Relaxed structures: Cr3Rh

The amount of Y in Cr3Rh was varied, by putting it in place of one Rh atom in cells of 32 and 16 atoms. In each cell the atoms and the lattice relaxed.

Cr3Rh (Pm-3n), relaxed in vdW-DF-cx (Quantum ESPRESSO):
{"group": "Pm-3n", "cell": {"a": 4.579}, "sites": [["Cr", "6c", 0, 0.5, 0.25], ["Rh", "2a", 0, 0, 0]]}

Cr3Rh (Pm-3n), relaxed in mBEEF (VASP):
{"group": "Pm-3n", "cell": {"a": 4.553}, "sites": [["Cr", "6c", 0, 0.5, 0.25], ["Rh", "2a", 0, 0, 0]]}

Cr3Rh (Pm-3n), relaxed in HSE12 (our DFT code):
{"group": "Pm-3n", "cell": {"a": 4.56}, "sites": [["Cr", "6c", 0, 0.5, 0.25], ["Rh", "2a", 0, 0, 0]]}

Y substituting for Rh in Cr3Rh (Pm-3n), 12.5% Y, relaxed in r2SCAN (our DFT code) (doubtful):
{"group": "Im-3", "cell": {"a": 9.292}, "sites": [["Cr", "24g", 0, 0.1364, 0.2641], ["Cr", "24g", 0, 0.3696, 0.2483], ["Rh", "6b", 0, 0, 0.5], ["Rh", "8c", 0.25, 0.25, 0.25], ["Y", "2a", 0, 0, 0]]}

Y substituting for Rh in Cr3Rh (Pm-3n), 12.5% Y, relaxed in PBEsol (our DFT code):
{"group": "Im-3", "cell": {"a": 9.235}, "sites": [["Cr", "24g", 0, 0.1331, 0.263], ["Cr", "24g", 0, 0.3714, 0.2492], ["Rh", "6b", 0, 0, 0.5], ["Rh", "8c", 0.25, 0.25, 0.25], ["Y", "2a", 0, 0, 0]]}

Y substituting for Rh in Cr3Rh (Pm-3n), 12.5% Y, relaxed in r2SCAN+SOC (our DFT code):
{"group": "Im-3", "cell": {"a": 9.293}, "sites": [["Cr", "24g", 0, 0.1364, 0.2641], ["Cr", "24g", 0, 0.3696, 0.2483], ["Rh", "6b", 0, 0, 0.5], ["Rh", "8c", 0.25, 0.25, 0.25], ["Y", "2a", 0, 0, 0]]}

Y substituting for Rh in Cr3Rh (Pm-3n), 12.5% Y, relaxed in mBEEF (VASP):
{"group": "Im-3", "cell": {"a": 9.235}, "sites": [["Cr", "24g", 0, 0.1408, 0.2657], ["Cr", "24g", 0, 0.3666, 0.2481], ["Rh", "6b", 0, 0, 0.5], ["Rh", "8c", 0.25, 0.25, 0.25], ["Y", "2a", 0, 0, 0]]}

Y substituting for Rh in Cr3Rh (Pm-3n), 12.5% Y, relaxed in HSE06 (our DFT code):
{"group": "Im-3", "cell": {"a": 9.259}, "sites": [["Cr", "24g", 0, 0.1421, 0.2651], ["Cr", "24g", 0, 0.366, 0.2468], ["Rh", "6b", 0, 0, 0.5], ["Rh", "8c", 0.25, 0.25, 0.25], ["Y", "2a", 0, 0, 0]]}

Y substituting for Rh in Cr3Rh (Pm-3n), 12.5% Y, relaxed in HSE12 (our DFT code):
{"group": "Im-3", "cell": {"a": 9.285}, "sites": [["Cr", "24g", 0, 0.1447, 0.2753], ["Cr", "24g", 0, 0.3699, 0.2408], ["Rh", "6b", 0, 0, 0.5], ["Rh", "8c", 0.25, 0.25, 0.25], ["Y", "2a", 0, 0, 0]]}

Y substituting for Rh in Cr3Rh (Pm-3n), 25% Y, relaxed in r2SCAN (our DFT code):
{"group": "Fm-3", "cell": {"a": 9.4}, "sites": [["Cr", "48h", 0, 0.1374, 0.2643], ["Rh", "4b", 0, 0, 0.5], ["Rh", "8c", 0.25, 0.25, 0.25], ["Y", "4a", 0, 0, 0]]}

Y substituting for Rh in Cr3Rh (Pm-3n), 25% Y, relaxed in PBEsol (our DFT code):
{"group": "Fm-3", "cell": {"a": 9.338}, "sites": [["Cr", "48h", 0, 0.1356, 0.2633], ["Rh", "4b", 0, 0, 0.5], ["Rh", "8c", 0.25, 0.25, 0.25], ["Y", "4a", 0, 0, 0]]}

Y substituting for Rh in Cr3Rh (Pm-3n), 25% Y, relaxed in vdW-DF-cx (Quantum ESPRESSO):
{"group": "Fm-3", "cell": {"a": 9.348}, "sites": [["Cr", "48h", 0, 0.1352, 0.2631], ["Rh", "4b", 0, 0, 0.5], ["Rh", "8c", 0.25, 0.25, 0.25], ["Y", "4a", 0, 0, 0]]}

Y substituting for Rh in Cr3Rh (Pm-3n), 25% Y, relaxed in r2SCAN+SOC (our DFT code):
{"group": "Fm-3", "cell": {"a": 9.4}, "sites": [["Cr", "48h", 0, 0.1373, 0.2642], ["Rh", "4b", 0, 0, 0.5], ["Rh", "8c", 0.25, 0.25, 0.25], ["Y", "4a", 0, 0, 0]]}

Y substituting for Rh in Cr3Rh (Pm-3n), 25% Y, relaxed in mBEEF (VASP):
{"group": "Fm-3", "cell": {"a": 9.346}, "sites": [["Cr", "48h", 0, 0.1409, 0.2649], ["Rh", "4b", 0, 0, 0.5], ["Rh", "8c", 0.25, 0.25, 0.25], ["Y", "4a", 0, 0, 0]]}

Y substituting for Rh in Cr3Rh (Pm-3n), 25% Y, relaxed in HSE06 (our DFT code):
{"group": "Fm-3", "cell": {"a": 9.368}, "sites": [["Cr", "48h", 0, 0.1415, 0.2645], ["Rh", "4b", 0, 0, 0.5], ["Rh", "8c", 0.25, 0.25, 0.25], ["Y", "4a", 0, 0, 0]]}

Y substituting for Rh in Cr3Rh (Pm-3n), 25% Y, relaxed in HSE12 (our DFT code):
{"group": "Fm-3", "cell": {"a": 9.364}, "sites": [["Cr", "48h", 0, 0.1394, 0.2654], ["Rh", "4b", 0, 0, 0.5], ["Rh", "8c", 0.25, 0.25, 0.25], ["Y", "4a", 0, 0, 0]]}
